Relaxed structures: Zr2MoRh

In Zr2MoRh, one Mo atom in 8 was replaced by Nb, W or Pb. All runs used one cell of 32 atoms, in which the atoms and the lattice relaxed.

Zr2MoRh (P4/mmm), relaxed in PBEsol:
{"group": "P4/mmm", "cell": {"a": 3.279, "c": 6.539}, "sites": [["Mo", "1c", 0.5, 0.5, 0], ["Rh", "1d", 0.5, 0.5, 0.5], ["Zr", "2g", 0, 0, 0.2494]]}

Nb substituting for Mo in Zr2MoRh (P4/mmm), 1 in 8, relaxed in r2SCAN:
{"group": "I4/mmm", "cell": {"a": 9.367, "c": 13.251}, "sites": [["Mo", "2b", 0, 0, 0.5], ["Mo", "4c", 0, 0.5, 0], ["Mo", "8h", 0.2464, 0.2464, 0], ["Nb", "2a", 0, 0, 0], ["Rh", "4d", 0, 0.5, 0.25], ["Rh", "4e", 0, 0, 0.2503], ["Rh", "8f", 0.25, 0.25, 0.25], ["Zr", "16n", 0, 0.2493, 0.3759], ["Zr", "16n", 0, 0.2543, 0.1266]]}

Nb substituting for Mo in Zr2MoRh (P4/mmm), 1 in 8, relaxed in PBEsol:
{"group": "I4/mmm", "cell": {"a": 9.285, "c": 13.116}, "sites": [["Mo", "2b", 0, 0, 0.5], ["Mo", "4c", 0, 0.5, 0], ["Mo", "8h", 0.2472, 0.2472, 0], ["Nb", "2a", 0, 0, 0], ["Rh", "4d", 0, 0.5, 0.25], ["Rh", "4e", 0, 0, 0.2503], ["Rh", "8f", 0.25, 0.25, 0.25], ["Zr", "16n", 0, 0.2494, 0.3757], ["Zr", "16n", 0, 0.2537, 0.1266]]}

W substituting for Mo in Zr2MoRh (P4/mmm), 1 in 8, relaxed in r2SCAN:
{"group": "I4/mmm", "cell": {"a": 9.353, "c": 13.224}, "sites": [["Mo", "2b", 0, 0, 0.5], ["Mo", "4c", 0, 0.5, 0], ["Mo", "8h", 0.2488, 0.2488, 0], ["Rh", "4d", 0, 0.5, 0.25], ["Rh", "4e", 0, 0, 0.25], ["Rh", "8f", 0.25, 0.25, 0.25], ["W", "2a", 0, 0, 0], ["Zr", "16n", 0, 0.2498, 0.3756], ["Zr", "16n", 0, 0.2507, 0.1251]]}

W substituting for Mo in Zr2MoRh (P4/mmm), 1 in 8, relaxed in PBEsol:
{"group": "I4/mmm", "cell": {"a": 9.276, "c": 13.085}, "sites": [["Mo", "2b", 0, 0, 0.5], ["Mo", "4c", 0, 0.5, 0], ["Mo", "8h", 0.249, 0.249, 0], ["Rh", "4d", 0, 0.5, 0.25], ["Rh", "4e", 0, 0, 0.25], ["Rh", "8f", 0.25, 0.25, 0.25], ["W", "2a", 0, 0, 0], ["Zr", "16n", 0, 0.2498, 0.3755], ["Zr", "16n", 0, 0.2507, 0.1252]]}

Pb substituting for Mo in Zr2MoRh (P4/mmm), 1 in 8, relaxed in r2SCAN:
{"group": "I4/mmm", "cell": {"a": 9.397, "c": 13.283}, "sites": [["Mo", "2b", 0, 0, 0.5], ["Mo", "4c", 0, 0.5, 0], ["Mo", "8h", 0.2476, 0.2476, 0], ["Pb", "2a", 0, 0, 0], ["Rh", "4d", 0, 0.5, 0.25], ["Rh", "4e", 0, 0, 0.25], ["Rh", "8f", 0.25, 0.25, 0.25], ["Zr", "16n", 0, 0.2482, 0.3774], ["Zr", "16n", 0, 0.2587, 0.1296]]}

Pb substituting for Mo in Zr2MoRh (P4/mmm), 1 in 8, relaxed in PBEsol:
{"group": "I4/mmm", "cell": {"a": 9.32, "c": 13.137}, "sites": [["Mo", "2b", 0, 0, 0.5], ["Mo", "4c", 0, 0.5, 0], ["Mo", "8h", 0.248, 0.248, 0], ["Pb", "2a", 0, 0, 0], ["Rh", "4d", 0, 0.5, 0.25], ["Rh", "4e", 0, 0, 0.2497], ["Rh", "8f", 0.25, 0.25, 0.25], ["Zr", "16n", 0, 0.2482, 0.3771], ["Zr", "16n", 0, 0.2587, 0.1296]]}
